Computed properties of Co2SSb2O (Pm)

The starting structure is that of CoSbS (Pmn2_1), with half of the S replaced by O in one ordered arrangement.

PBE: plane-wave DFT (VASP), gave the structure
PET-OMAD-S: machine-learned potential, relaxed for itself
r2SCAN: meta-GGA DFT (VASP), at the PBE geometry

Computing times, on virtual CPUs of a shared server
Method | k-points | One run
PBE (VASP) | 8×11×7 | 4.4 min on 1 CPU
r2SCAN (VASP) | 8×11×7 | 4.8 min on 6 CPUs
PET-OMAD-S | n/a | under 1 s on 1 CPU
One run is the wall time to compute the 6-atom cell from scratch, at fixed geometry with those k-points, plus any analysis of its bands, orbitals and charges, which differs between methods.

A machine-learned potential finds that this structure, once disturbed, distorts and gains at least 18 meV per atom. The density of states is a broadened average over interpolated bands, and can be 20% or more from the value at the Fermi level itself. The orbitals' densities at the program's own Fermi level add up to more than the PBE density of states. Two such values in three are over 10% too low, and some by half. The properties listed below are for a state with no moment on Co. The formation energy's elemental references include the S8 molecule.

Property | Method and value
Formation energy (eV/atom) | PBE gives −0.344
Volume per atom (Å³) | PBE gives 15.99, PET-OMAD-S gives 15.15
Density of states at E_F (states/eV per atom) | PBE gives 0.23, r2SCAN gives 0.12

It has no band gap in PBE, and the states at the Fermi level are mainly Co d.

At 0 K, PET-OMAD-S finds it unstable against strain.

The crystal is monoclinic (Pm). Its primitive cell in extended XYZ format, in Å:
6
Lattice="-0.0652 4.6998 0 0 0 3.569 5.7207 0.0003 0" pbc="T T T"
O 3.53 1.976 0
S 0.727 2.555 1.784
Co -0.014 1.36 0
Co 2.779 3.38 1.784
Sb 2.248 0.312 0
Sb 4.925 4.518 1.784